Crystal record: TaHf5C4Si2 (P-3m1)

TaHf5C4Si2 was derived from TaTi5C4Si2 (P-3m1; itself made from Ti3C2Si by substitution) by replacing Ti by Hf.

The geometry is from LDA (VASP, 520 eV cutoff) under symmetry constraints. Values from the machine-learned potential PET-OMat-S follow a separate relaxation.

Computing times, on virtual CPUs of a shared server
Method | k-points | One run
LDA (VASP) | 13×13×2 | 5.8 min on 2 CPUs
LAK (VASP) | 13×13×2 | 9.5 min on 6 CPUs
PET-OMat-S | n/a | under 1 s on 1 CPU
One run is the wall time to compute the 12-atom cell from scratch, at fixed geometry with those k-points, plus any analysis of its bands, orbitals and charges, which differs between methods.

The density of states is a broadened average over interpolated bands, and can be 20% or more from the value at the Fermi level itself. The formation energy's elemental references include diamond-cubic C.

{"space_group": "P-3m1 (No. 164)", "abc_angstrom": [3.22, 3.22, 18.311], "angles": [90, 90, 120], "sites": [["C", "2d", 0.3333, 0.6667, 0.4259], ["C", "2d", 0.3333, 0.6667, 0.0692], ["Si", "2c", 0, 0, 0.248], ["Hf", "2d", 0.6667, 0.3333, 0.3603], ["Hf", "2d", 0.6667, 0.3333, 0.1349], ["Hf", "1b", 0, 0, 0.5], ["Ta", "1a", 0, 0, 0]]}

Property | LDA | PET-OMat-S
Formation energy (eV/atom) | −0.908 | −0.858
Volume per atom (Å³) | 13.70 | 14.32
Bulk modulus (GPa) | n/a | 189
Density of states within 0.4 eV of E_F (states/eV per atom) | 0.26 | n/a

It has no band gap in LDA, and the states at the Fermi level are mainly Hf d.

At 0 K, PET-OMat-S finds no imaginary vibration in a supercell of 48 atoms.